Relaxed structures: Ce2MnN2Cl2

In Ce2MnN2Cl2, every Ce atom was replaced by La or Pr. Each began in the structure of Ce2MnN2Cl2, and the atoms and the lattice relaxed within its symmetry.

La2MnN2Cl2 (I4/mmm), spin-polarized, relaxed in PBE (CP2K):
{"group": "I4/mmm", "cell": {"a": 3.995, "c": 16.276}, "sites": [["Cl", "4e", 0, 0, 0.189], ["La", "4e", 0, 0, 0.3996], ["Mn", "2a", 0, 0, 0], ["N", "4c", 0, 0.5, 0]]}
